Relaxed structures: TlRuCrO6

The Cr and Ru atoms of TlRuCrO6 were arranged in different patterns on the sites that they share. All patterns used one cell of 18 atoms with 4 of these sites, and the atoms and the lattice relaxed.

TlRuCrO6 (P-31m), spin-polarized, relaxed in PBEsol (VASP) (doubtful):
{"group": "P-31m", "cell": {"a": 5.036, "c": 9.583}, "sites": [["Cr", "2c", "1/3", "2/3", 0], ["O", "6k", 0, 0.3671, 0.6125], ["O", "6k", 0, 0.3835, 0.1061], ["Ru", "2d", "1/3", "2/3", 0.5], ["Tl", "2e", 0, 0, 0.2373]]}
